Relaxed structures: CrCo5

Films of CrCo5 with (100) faces were cut to different thicknesses. Each has the bulk's composition, and bare surfaces. Indices refer to the conventional cell of the ordered crystal (C2/m). On the cubic axes of the simpler crystal in which Cr and Co aren't told apart, (100) is of the type {110}. The in-plane lattice was held at the bulk's, and all atoms relaxed.

CrCo5 (C2/m), spin-polarized, relaxed in r2SCAN (doubtful):
{"group": "C2/m", "cell": {"a": 7.909, "b": 3.499, "c": 4.994, "beta": 108.57}, "sites": [["Co", "2c", 0, 0, 0.5], ["Co", "4i", 0.1658, 0.5, 0.831], ["Co", "4i", 0.1693, 0.5, 0.3361], ["Cr", "2a", 0, 0, 0]]}

The (100) surface of CrCo5 (C2/m), 3.7 Å film, spin-polarized, relaxed in PBEsol (doubtful):
6
Lattice="4.8898 0 0 0 3.4472 0 0 0 15.4404" pbc="T T F"
Co 0 0 6.57
Co 2.448 0 6.57
Cr 1.224 1.724 7.72
Co 3.669 1.724 7.72
Co 0 0 8.871
Co 2.448 0 8.871

The (100) surface of CrCo5 (C2/m), 3.7 Å film, spin-polarized, relaxed in r2SCAN (doubtful):
6
Lattice="5.0156 0 0 0 3.5218 0 0 0 15.4404" pbc="T T F"
Co 2.523 0 6.594
Co 5.003 0 6.594
Cr 1.256 1.761 7.72
Co 3.763 1.761 7.72
Co 2.523 0 8.846
Co 5.003 0 8.846

The (100) surface of CrCo5 (C2/m), 7.3 Å film, spin-polarized, relaxed in PBEsol (doubtful):
12
Lattice="4.8898 0 0 0 3.4472 0 0 0 19.1095" pbc="T T F"
Co 0.002 0 6.602
Co 2.452 0 6.599
Cr 1.228 1.724 7.622
Co 3.669 1.724 7.7
Co 0.001 0 8.959
Co 2.455 0 8.962
Co 1.217 1.724 10.148
Co 3.671 1.724 10.151
Co 0.003 0 11.41
Cr 2.444 0 11.487
Co 1.221 1.724 12.51
Co 3.67 1.724 12.508

The (100) surface of CrCo5 (C2/m), 7.3 Å film, spin-polarized, relaxed in r2SCAN (doubtful):
12
Lattice="5.0156 0 0 0 3.5218 0 0 0 19.1095" pbc="T T F"
Co 2.503 0 6.566
Co 5.009 0 6.57
Cr 1.23 1.761 7.634
Co 3.743 1.761 7.658
Co 2.504 0 8.923
Co 5.006 0 8.982
Co 3.776 1.761 10.128
Co 1.263 1.761 10.187
Co 0.024 0 11.452
Cr 2.536 0 11.476
Co 1.264 1.761 12.544
Co 3.773 1.761 12.539

The (100) surface of CrCo5 (C2/m), 11.0 Å film, spin-polarized, relaxed in PBEsol (doubtful):
18
Lattice="4.8898 0 0 0 3.4472 0 0 0 22.7786" pbc="T T F"
Co 0.006 0 6.596
Co 2.454 0 6.585
Cr 1.228 1.724 7.634
Co 3.673 1.724 7.711
Co 0.003 0 8.946
Co 2.455 0 8.948
Co 1.219 1.724 10.16
Co 3.675 1.724 10.161
Co 0.003 0 11.389
Cr 2.448 0 11.389
Co 1.221 1.724 12.617
Co 3.677 1.724 12.618
Co 0.003 0 13.833
Co 2.441 0 13.831
Co 1.223 1.724 15.068
Cr 3.668 1.724 15.145
Co 0 0 16.183
Co 2.442 0 16.194

The (100) surface of CrCo5 (C2/m), 11.0 Å film, spin-polarized, relaxed in r2SCAN (doubtful):
18
Lattice="5.0156 0 0 0 3.5218 0 0 0 22.7786" pbc="T T F"
Co 2.195 0 6.352
Co 4.661 0 6.512
Cr 1.185 1.761 7.607
Co 3.685 1.761 7.588
Co 2.499 0 8.875
Co 4.968 0 8.918
Co 1.232 1.761 10.135
Co 3.778 1.761 10.082
Co 0.003 0 11.389
Cr 2.511 0 11.389
Co 3.79 1.761 12.644
Co 1.244 1.761 12.696
Co 0.054 0 13.861
Co 2.523 0 13.904
Co 1.337 1.761 15.19
Cr 3.837 1.761 15.172
Co 0.361 0 16.267
Co 2.827 0 16.427

The (100) surface of CrCo5 (C2/m), 14.7 Å film, spin-polarized, relaxed in PBEsol (doubtful):
24
Lattice="4.8898 0 0 0 3.4472 0 0 0 26.4478" pbc="T T F"
Co 0.007 0 6.594
Co 2.453 0 6.584
Cr 1.228 1.724 7.632
Co 3.672 1.724 7.712
Co 0.002 0 8.946
Co 2.454 0 8.946
Co 1.219 1.724 10.16
Co 3.674 1.724 10.153
Co 0.007 0 11.394
Cr 2.443 0 11.405
Co 1.226 1.724 12.602
Co 3.678 1.724 12.604
Co 0.005 0 13.845
Co 2.443 0 13.844
Cr 3.677 1.724 15.043
Co 1.223 1.724 15.054
Co 0.011 0 16.287
Co 2.446 0 16.295
Co 1.228 1.724 17.502
Co 3.666 1.724 17.501
Co 2.448 0 18.736
Cr 0.002 0 18.816
Co 1.224 1.724 19.854
Co 3.667 1.724 19.864

The (100) surface of CrCo5 (C2/m), 14.7 Å film, spin-polarized, relaxed in r2SCAN (doubtful):
24
Lattice="5.0156 0 0 0 3.5218 0 0 0 26.4478" pbc="T T F"
Co 2.183 0 6.275
Co 4.638 0 6.449
Cr 1.169 1.761 7.537
Co 3.668 1.761 7.524
Co 2.482 0 8.817
Co 4.955 0 8.866
Co 3.757 1.761 10.018
Co 1.216 1.761 10.082
Cr 2.49 0 11.328
Co 4.993 0 11.339
Co 1.223 1.761 12.593
Co 3.785 1.761 12.587
Co 0.04 0 13.855
Co 2.492 0 13.861
Co 1.284 1.761 15.109
Cr 3.788 1.761 15.12
Co 0.046 0 16.366
Co 2.52 0 16.43
Co 1.323 1.761 17.582
Co 3.795 1.761 17.631
Cr 0.093 0 18.91
Co 2.609 0 18.924
Co 1.64 1.761 19.999
Co 4.095 1.761 20.172
